Relaxed structures: W2Mo2SeTe7

Biaxial strain was applied to W2Mo2SeTe7 in the (001) plane. Positive strain is tensile. Indices refer to the conventional cell of the ordered crystal (Pm). The atoms and the rest of the lattice relaxed, so that the only stress is the imposed one.

W2Mo2SeTe7 (Pm), relaxed in PBE+D3(BJ) (VASP):
{"group": "Pm", "cell": {"a": 6.283, "b": 3.452, "c": 13.357, "beta": 95.51}, "sites": [["Mo", "1a", 0.6596, 0, 0.4869], ["Mo", "1b", 0.8341, 0.5, 0.9947], ["Se", "1b", 0.5362, 0.5, 0.3555], ["Te", "1a", 0.0311, 0, 0.3848], ["Te", "1a", 0.4343, 0, 0.6508], ["Te", "1a", 0.6101, 0, 0.1134], ["Te", "1a", 0.909, 0, 0.8461], ["Te", "1b", 0.124, 0.5, 0.1588], ["Te", "1b", 0.4212, 0.5, 0.8943], ["Te", "1b", 0.9359, 0.5, 0.6029], ["W", "1a", 0.1974, 0, 0.0107], ["W", "1b", 0.3069, 0.5, 0.5011]]}

W2Mo2SeTe7 (Pm), -2% biaxial strain in the (001) plane, relaxed in PBE+D3(BJ) (VASP):
{"group": "Pm", "cell": {"a": 6.157, "b": 3.383, "c": 13.788, "beta": 94.73}, "sites": [["Mo", "1a", 0.656, 0, 0.4873], ["Mo", "1b", 0.8385, 0.5, 0.9949], ["Se", "1b", 0.5335, 0.5, 0.3586], ["Te", "1a", 0.0281, 0, 0.3844], ["Te", "1a", 0.4281, 0, 0.6484], ["Te", "1a", 0.6117, 0, 0.1134], ["Te", "1a", 0.9158, 0, 0.8488], ["Te", "1b", 0.1261, 0.5, 0.1555], ["Te", "1b", 0.4296, 0.5, 0.8933], ["Te", "1b", 0.9296, 0.5, 0.6037], ["W", "1a", 0.2024, 0, 0.0098], ["W", "1b", 0.3004, 0.5, 0.5019]]}

W2Mo2SeTe7 (Pm), -1% biaxial strain in the (001) plane, relaxed in PBE+D3(BJ) (VASP):
{"group": "Pm", "cell": {"a": 6.22, "b": 3.417, "c": 13.6, "beta": 95.23}, "sites": [["Mo", "1a", 0.6591, 0, 0.487], ["Mo", "1b", 0.835, 0.5, 0.9949], ["Se", "1b", 0.5356, 0.5, 0.3573], ["Te", "1a", 0.0305, 0, 0.3846], ["Te", "1a", 0.4332, 0, 0.6493], ["Te", "1a", 0.6101, 0, 0.1133], ["Te", "1a", 0.9103, 0, 0.8478], ["Te", "1b", 0.1246, 0.5, 0.1569], ["Te", "1b", 0.4235, 0.5, 0.8939], ["Te", "1b", 0.9346, 0.5, 0.6032], ["W", "1a", 0.1986, 0, 0.0103], ["W", "1b", 0.3049, 0.5, 0.5015]]}

W2Mo2SeTe7 (Pm), +1% biaxial strain in the (001) plane, relaxed in PBE+D3(BJ) (VASP):
{"group": "Pm", "cell": {"a": 6.346, "b": 3.486, "c": 13.189, "beta": 95.68}, "sites": [["Mo", "1a", 0.6595, 0, 0.4874], ["Mo", "1b", 0.834, 0.5, 0.9942], ["Se", "1b", 0.5363, 0.5, 0.3551], ["Te", "1a", 0.0316, 0, 0.3854], ["Te", "1a", 0.4343, 0, 0.6522], ["Te", "1a", 0.6105, 0, 0.1128], ["Te", "1a", 0.9083, 0, 0.8446], ["Te", "1b", 0.1242, 0.5, 0.1593], ["Te", "1b", 0.4204, 0.5, 0.8945], ["Te", "1b", 0.9361, 0.5, 0.6029], ["W", "1a", 0.1971, 0, 0.0102], ["W", "1b", 0.3077, 0.5, 0.5015]]}

W2Mo2SeTe7 (Pm), +2% biaxial strain in the (001) plane, relaxed in PBE+D3(BJ) (VASP):
{"group": "Pm", "cell": {"a": 6.408, "b": 3.521, "c": 13.07, "beta": 95.92}, "sites": [["Mo", "1a", 0.6605, 0, 0.4878], ["Mo", "1b", 0.8326, 0.5, 0.9938], ["Se", "1b", 0.5371, 0.5, 0.3551], ["Te", "1a", 0.0329, 0, 0.3861], ["Te", "1a", 0.4356, 0, 0.6528], ["Te", "1a", 0.6103, 0, 0.1122], ["Te", "1a", 0.9059, 0, 0.8438], ["Te", "1b", 0.1241, 0.5, 0.1592], ["Te", "1b", 0.4183, 0.5, 0.8948], ["Te", "1b", 0.9376, 0.5, 0.6028], ["W", "1a", 0.1959, 0, 0.0098], ["W", "1b", 0.3093, 0.5, 0.5017]]}

W2Mo2SeTe7 (Pm), +2% biaxial strain in the (001) plane, other dimensions held, relaxed in PBE+D3(BJ) (VASP):
{"group": "Pm", "cell": {"a": 6.408, "b": 3.521, "c": 13.359, "beta": 95.61}, "sites": [["Mo", "1a", 0.6576, 0, 0.4875], ["Mo", "1b", 0.8359, 0.5, 0.9944], ["Se", "1b", 0.5354, 0.5, 0.3576], ["Te", "1a", 0.0317, 0, 0.3873], ["Te", "1a", 0.4318, 0, 0.6497], ["Te", "1a", 0.6115, 0, 0.1106], ["Te", "1a", 0.91, 0, 0.8472], ["Te", "1b", 0.1256, 0.5, 0.1568], ["Te", "1b", 0.4221, 0.5, 0.8964], ["Te", "1b", 0.9336, 0.5, 0.601], ["W", "1a", 0.1982, 0, 0.01], ["W", "1b", 0.3066, 0.5, 0.5015]]}
